Magnetic moments of Gd12Co6Sn (Im-3)

The starting structure is that of Nd12Ni6Sn (Im-3), with Nd replaced by Gd, and Ni replaced by Co.

VASP relaxed the atoms and the lattice in PBE+U, with PBE PAW potentials (Co, Sn_d, Gd), a 520 eV cutoff, Gaussian smearing of 0.1 eV, U = 6 eV on Gd f and 4×4×4 k-points along the computed cell's own vectors. The spins are collinear and spin–orbit coupling is left out, so no moment has an orbital part. An atom's moment is the part within a sphere round it, so the atoms' moments needn't add up to the cell's. In a test, such moments on V to Ni lay typically 0.2 to 0.4 μB from measured ordered moments.

Computing times, on virtual CPUs of a shared Intel Xeon server
Method | k-points | Work | Runs | Total CPU time
PBE+U (VASP) | 4×4×4 | 1 cell of 19 atoms, relaxed | 4 | 29 h
A total includes any relaxation, mostly from another method's geometry, and further runs for band edges, spin states, other properties or references, whose cells and meshes can differ.

The PBE+U formation energy is against the pure elements, each relaxed by the same method, and has no fitted corrections. In a test on known compounds, such values lay typically 0.05 eV per atom from measured enthalpies, and over 0.18 in one case of ten. It doesn't show whether the crystal is stable against other compounds.

The crystal is cubic (Im-3). Its 19-atom cell in fractional coordinates:
a, b, c = 8.514, 8.514, 8.514 Å; α, β, γ = 109.47°, 109.47°, 109.47°
Co 0.6117 0.1117 0.5
Co 0.8883 0.5 0.3883
Co 0.5 0.3883 0.8883
Co 0.1117 0.5 0.6117
Co 0.5 0.6117 0.1117
Co 0.3883 0.8883 0.5
Sn 0 0 0
Gd 0.6965 0.193 0.8895
Gd 0.807 0.5035 0.6965
Gd 0.4965 0.3035 0.193
Gd 0.807 0.1105 0.3035
Gd 0.5035 0.6965 0.807
Gd 0.193 0.4965 0.3035
Gd 0.1105 0.3035 0.807
Gd 0.8895 0.6965 0.193
Gd 0.193 0.8895 0.6965
Gd 0.6965 0.807 0.5035
Gd 0.3035 0.193 0.4965
Gd 0.3035 0.807 0.1105

Spin moments in μB, in the same order of atoms:
PBE+U: −0.76 −0.76 −0.76 −0.76 −0.76 −0.76 −0.08 7.00 7.00 7.00 7.00 7.00 7.00 7.00 7.00 7.00 7.00 7.00 7.00

Net spin moment of the 19-atom cell: PBE+U gives 85.00 μB
Formation energy: PBE+U gives −0.218 eV/atom
Volume: PBE+U gives 25.01 Å³ per atom

In PBE+U the state given has antiparallel spins that don't cancel, and no gap or one of under 0.1 eV. Its spins started with sizes of 2.5 μB on Co and 7 μB on Gd. The crystal was first relaxed from a start with the spin of Gd opposed to those of the 3d metals, and one other pattern of signs was then tried at that geometry. That ended with much the same moments as the first. An order that wasn't tried may lie lower. The relaxation kept the symmetry of the atoms and their starting spins. Any distortions of under 0.02 Å were then averaged out.